Trigonal TaMo2Se4Te2 from first principles

The starting structure is a calculated one from the Alexandria database (agm004562650).

How was it computed?
Structure relaxed by r2SCAN+D3(BJ) in the program VASP. Also run on that structure: the hybrid HSE06+D3(BJ) (VASP). Relaxed separately: rev-vdW-DF2 (VASP) and SCAN+rVV10 (VASP).

Computing times, on virtual CPUs of a shared AMD EPYC server
Method | k-points | One run
r2SCAN+D3(BJ) (VASP) | 12×12×2 | not given
r2SCAN+D3(BJ) (GPAW) | 12×12×2 | 5 min on 8 CPUs
rev-vdW-DF2 (VASP) | 12×12×2 | not given
r2SCAN+rVV10 (VASP) | 12×12×2 | not given
SCAN+rVV10 (VASP) | 12×12×2 | not given
HSE06+D3(BJ) (VASP) | 12×12×2 | not given
One run is the wall time to compute the 9-atom cell from scratch, at fixed geometry with those k-points, plus any analysis of its bands, orbitals and charges, which differs between methods. HSE06+D3(BJ) (VASP) takes its exact exchange from every second k-point along each axis.

A machine-learned potential finds that this structure, once disturbed, distorts and gains at least 11 meV per atom. HSE06+D3(BJ) tends to make a metal's bands too wide and its moments too large, so a GGA is often nearer to measurement. SCAN+rVV10 is the meta-GGA SCAN with nonlocal correlation for dispersion forces. The density of states is a broadened average over interpolated bands, and can be 20% or more from the value at the Fermi level itself.

Where are the atoms?
{"space_group": "P3m1 (No. 156)", "abc_angstrom": [3.386, 3.386, 20.893], "angles": [90, 90, 120], "sites": [["Se", "1a", 0, 0, 0.5899], ["Se", "1a", 0, 0, 0.746], ["Se", "1b", 0.3333, 0.6667, 0.282], ["Se", "1b", 0.3333, 0.6667, 0.4381], ["Mo", "1a", 0, 0, 0.36], ["Mo", "1b", 0.3333, 0.6667, 0.6679], ["Te", "1b", 0.3333, 0.6667, 0.094], ["Te", "1b", 0.3333, 0.6667, 0.9056], ["Ta", "1a", 0, 0, 0.9998]]}

What does the calculation predict?
Property | r2SCAN+D3(BJ) | HSE06+D3(BJ) | rev-vdW-DF2 | SCAN+rVV10
Formation energy (eV/atom) | −0.553 | n/a | −0.494 | −0.501
Volume per atom (Å³) | 23.05 | n/a | 22.97 | 22.94
Density of states at E_F (states/eV per atom) | 0.52 | 0.38 | 0.53 | 0.50

It has no band gap in r2SCAN+D3(BJ), and the states at the Fermi level are mainly Ta d and Te p. It has none in HSE06+D3(BJ) either.